Relaxed structures: Zr2PtSi2

In Zr2PtSi2, one Pt atom in 6 was replaced by Cu, Ir or Au. All runs used one cell of 30 atoms, in which the atoms and the lattice relaxed.

Zr2PtSi2 (P4/mbm), relaxed in PBEsol (our DFT code):
{"group": "P4/mbm", "cell": {"a": 6.35, "c": 4.095}, "sites": [["Pt", "2b", 0, 0, 0.5], ["Si", "4h", 0.1315, 0.3685, 0.5], ["Zr", "4g", 0.1704, 0.6704, 0]]}

Zr2PtSi2 (P4/mbm), relaxed in BEEF-vdW (VASP):
{"group": "P4/mbm", "cell": {"a": 6.442, "c": 4.099}, "sites": [["Pt", "2b", 0, 0, 0.5], ["Si", "4h", 0.1298, 0.3702, 0.5], ["Zr", "4g", 0.1716, 0.6716, 0]]}

Zr2PtSi2 (P4/mbm), relaxed in r2SCAN+SOC (our DFT code):
{"group": "P4/mbm", "cell": {"a": 6.376, "c": 4.131}, "sites": [["Pt", "2b", 0, 0, 0.5], ["Si", "4h", 0.1309, 0.3691, 0.5], ["Zr", "4g", 0.1707, 0.6707, 0]]}

Zr2PtSi2 (P4/mbm), relaxed in HSE06 (our DFT code):
{"group": "P4/mbm", "cell": {"a": 6.372, "c": 4.108}, "sites": [["Pt", "2b", 0, 0, 0.5], ["Si", "4h", 0.1307, 0.3693, 0.5], ["Zr", "4g", 0.1708, 0.6708, 0]]}

Cu substituting for Pt in Zr2PtSi2 (P4/mbm), 1 in 6, relaxed in r2SCAN (our DFT code):
{"group": "P4/m", "cell": {"a": 6.401, "c": 12.27}, "sites": [["Cu", "1a", 0, 0, 0], ["Pt", "1c", 0.5, 0.5, 0], ["Pt", "2g", 0, 0, 0.3328], ["Pt", "2h", 0.5, 0.5, 0.3326], ["Si", "4j", 0.1302, 0.37, 0], ["Si", "8l", 0.1306, 0.37, 0.3326], ["Zr", "4k", 0.1715, 0.6708, 0.5], ["Zr", "8l", 0.1712, 0.6738, 0.1649]]}

Cu substituting for Pt in Zr2PtSi2 (P4/mbm), 1 in 6, relaxed in PBEsol (our DFT code):
{"group": "P4/m", "cell": {"a": 6.366, "c": 12.179}, "sites": [["Cu", "1a", 0, 0, 0], ["Pt", "1c", 0.5, 0.5, 0], ["Pt", "2g", 0, 0, 0.3327], ["Pt", "2h", 0.5, 0.5, 0.3325], ["Si", "4j", 0.1305, 0.3686, 0], ["Si", "8l", 0.1313, 0.3692, 0.3327], ["Zr", "4k", 0.1711, 0.6706, 0.5], ["Zr", "8l", 0.1709, 0.6733, 0.165]]}

Cu substituting for Pt in Zr2PtSi2 (P4/mbm), 1 in 6, relaxed in BEEF-vdW (VASP):
{"group": "P4/m", "cell": {"a": 6.455, "c": 12.21}, "sites": [["Cu", "1a", 0, 0, 0], ["Pt", "1c", 0.5, 0.5, 0], ["Pt", "2g", 0, 0, 0.3328], ["Pt", "2h", 0.5, 0.5, 0.3328], ["Si", "4j", 0.1294, 0.3707, 0], ["Si", "8l", 0.1297, 0.3709, 0.3328], ["Zr", "4k", 0.172, 0.6717, 0.5], ["Zr", "8l", 0.1717, 0.6742, 0.1653]]}

Cu substituting for Pt in Zr2PtSi2 (P4/mbm), 1 in 6, relaxed in r2SCAN+SOC (our DFT code):
{"group": "P4/m", "cell": {"a": 6.395, "c": 12.279}, "sites": [["Cu", "1a", 0, 0, 0], ["Pt", "1c", 0.5, 0.5, 0], ["Pt", "2g", 0, 0, 0.3326], ["Pt", "2h", 0.5, 0.5, 0.3327], ["Si", "4j", 0.1303, 0.3698, 0], ["Si", "8l", 0.1308, 0.3698, 0.3326], ["Zr", "4k", 0.1713, 0.671, 0.5], ["Zr", "8l", 0.1713, 0.6736, 0.165]]}

Cu substituting for Pt in Zr2PtSi2 (P4/mbm), 1 in 6, relaxed in HSE06 (our DFT code):
{"group": "P4/m", "cell": {"a": 6.395, "c": 12.211}, "sites": [["Cu", "1a", 0, 0, 0], ["Pt", "1c", 0.5, 0.5, 0], ["Pt", "2g", 0, 0, 0.3326], ["Pt", "2h", 0.5, 0.5, 0.3333], ["Si", "4j", 0.1309, 0.3714, 0], ["Si", "8l", 0.1306, 0.3701, 0.3327], ["Zr", "4k", 0.1712, 0.6713, 0.5], ["Zr", "8l", 0.1717, 0.6737, 0.1651]]}

Ir substituting for Pt in Zr2PtSi2 (P4/mbm), 1 in 6, relaxed in r2SCAN (our DFT code):
{"group": "P4/m", "cell": {"a": 6.347, "c": 12.501}, "sites": [["Ir", "1a", 0, 0, 0], ["Pt", "1c", 0.5, 0.5, 0], ["Pt", "2g", 0, 0, 0.3343], ["Pt", "2h", 0.5, 0.5, 0.3336], ["Si", "4j", 0.1302, 0.3638, 0], ["Si", "8l", 0.1314, 0.3685, 0.3332], ["Zr", "4k", 0.1699, 0.6693, 0.5], ["Zr", "8l", 0.1686, 0.6694, 0.1663]]}

Ir substituting for Pt in Zr2PtSi2 (P4/mbm), 1 in 6, relaxed in PBEsol (our DFT code):
{"group": "P4/m", "cell": {"a": 6.32, "c": 12.377}, "sites": [["Ir", "1a", 0, 0, 0], ["Pt", "1c", 0.5, 0.5, 0], ["Pt", "2g", 0, 0, 0.3344], ["Pt", "2h", 0.5, 0.5, 0.3336], ["Si", "4j", 0.1309, 0.3636, 0], ["Si", "8l", 0.132, 0.3679, 0.3332], ["Zr", "4k", 0.1699, 0.6691, 0.5], ["Zr", "8l", 0.1684, 0.6694, 0.1664]]}

Ir substituting for Pt in Zr2PtSi2 (P4/mbm), 1 in 6, relaxed in BEEF-vdW (VASP):
{"group": "P4/m", "cell": {"a": 6.405, "c": 12.406}, "sites": [["Ir", "1a", 0, 0, 0], ["Pt", "1c", 0.5, 0.5, 0], ["Pt", "2g", 0, 0, 0.3344], ["Pt", "2h", 0.5, 0.5, 0.3335], ["Si", "4j", 0.1293, 0.3648, 0], ["Si", "8l", 0.1304, 0.3694, 0.3332], ["Zr", "4k", 0.171, 0.6703, 0.5], ["Zr", "8l", 0.1695, 0.6706, 0.1664]]}

Ir substituting for Pt in Zr2PtSi2 (P4/mbm), 1 in 6, relaxed in r2SCAN+SOC (our DFT code):
{"group": "P4/m", "cell": {"a": 6.344, "c": 12.496}, "sites": [["Ir", "1a", 0, 0, 0], ["Pt", "1c", 0.5, 0.5, 0], ["Pt", "2g", 0, 0, 0.3344], ["Pt", "2h", 0.5, 0.5, 0.3337], ["Si", "4j", 0.1303, 0.364, 0], ["Si", "8l", 0.1315, 0.3684, 0.3332], ["Zr", "4k", 0.17, 0.6694, 0.5], ["Zr", "8l", 0.1687, 0.6696, 0.1663]]}

Ir substituting for Pt in Zr2PtSi2 (P4/mbm), 1 in 6, relaxed in HSE06 (our DFT code):
{"group": "P4/m", "cell": {"a": 6.33, "c": 12.463}, "sites": [["Ir", "1a", 0, 0, 0], ["Pt", "1c", 0.5, 0.5, 0], ["Pt", "2g", 0, 0, 0.3343], ["Pt", "2h", 0.5, 0.5, 0.3335], ["Si", "4j", 0.1304, 0.3633, 0], ["Si", "8l", 0.1315, 0.3683, 0.3332], ["Zr", "4k", 0.1698, 0.6691, 0.5], ["Zr", "8l", 0.1684, 0.6691, 0.1662]]}

Au substituting for Pt in Zr2PtSi2 (P4/mbm), 1 in 6, relaxed in r2SCAN (our DFT code):
{"group": "P4/m", "cell": {"a": 6.432, "c": 12.251}, "sites": [["Au", "1a", 0, 0, 0], ["Pt", "1c", 0.5, 0.5, 0], ["Pt", "2g", 0, 0, 0.3329], ["Pt", "2h", 0.5, 0.5, 0.3332], ["Si", "4j", 0.134, 0.378, 0], ["Si", "8l", 0.1301, 0.3702, 0.3335], ["Zr", "4k", 0.1716, 0.6718, 0.5], ["Zr", "8l", 0.1722, 0.672, 0.1671]]}

Au substituting for Pt in Zr2PtSi2 (P4/mbm), 1 in 6, relaxed in PBEsol (our DFT code):
{"group": "P4/m", "cell": {"a": 6.4, "c": 12.145}, "sites": [["Au", "1a", 0, 0, 0], ["Pt", "1c", 0.5, 0.5, 0], ["Pt", "2g", 0, 0, 0.3334], ["Pt", "2h", 0.5, 0.5, 0.3333], ["Si", "4j", 0.1344, 0.3769, 0], ["Si", "8l", 0.1307, 0.3695, 0.3335], ["Zr", "4k", 0.1714, 0.6712, 0.5], ["Zr", "8l", 0.1721, 0.6719, 0.167]]}

Au substituting for Pt in Zr2PtSi2 (P4/mbm), 1 in 6, relaxed in BEEF-vdW (VASP):
{"group": "P4/m", "cell": {"a": 6.49, "c": 12.183}, "sites": [["Au", "1a", 0, 0, 0], ["Pt", "1c", 0.5, 0.5, 0], ["Pt", "2g", 0, 0, 0.3331], ["Pt", "2h", 0.5, 0.5, 0.3331], ["Si", "4j", 0.1334, 0.3789, 0], ["Si", "8l", 0.1292, 0.3711, 0.3336], ["Zr", "4k", 0.1724, 0.6724, 0.5], ["Zr", "8l", 0.1728, 0.6726, 0.1672]]}

Au substituting for Pt in Zr2PtSi2 (P4/mbm), 1 in 6, relaxed in r2SCAN+SOC (our DFT code):
{"group": "P4/m", "cell": {"a": 6.424, "c": 12.261}, "sites": [["Au", "1a", 0, 0, 0], ["Pt", "1c", 0.5, 0.5, 0], ["Pt", "2g", 0, 0, 0.3329], ["Pt", "2h", 0.5, 0.5, 0.3332], ["Si", "4j", 0.134, 0.3776, 0], ["Si", "8l", 0.1303, 0.37, 0.3335], ["Zr", "4k", 0.1716, 0.6718, 0.5], ["Zr", "8l", 0.1722, 0.672, 0.1671]]}

Au substituting for Pt in Zr2PtSi2 (P4/mbm), 1 in 6, relaxed in HSE06 (our DFT code):
{"group": "P4/m", "cell": {"a": 6.424, "c": 12.192}, "sites": [["Au", "1a", 0, 0, 0], ["Pt", "1c", 0.5, 0.5, 0], ["Pt", "2g", 0, 0, 0.3333], ["Pt", "2h", 0.5, 0.5, 0.3332], ["Si", "4j", 0.1343, 0.3784, 0], ["Si", "8l", 0.13, 0.3702, 0.3335], ["Zr", "4k", 0.1719, 0.6718, 0.5], ["Zr", "8l", 0.1724, 0.6723, 0.1671]]}
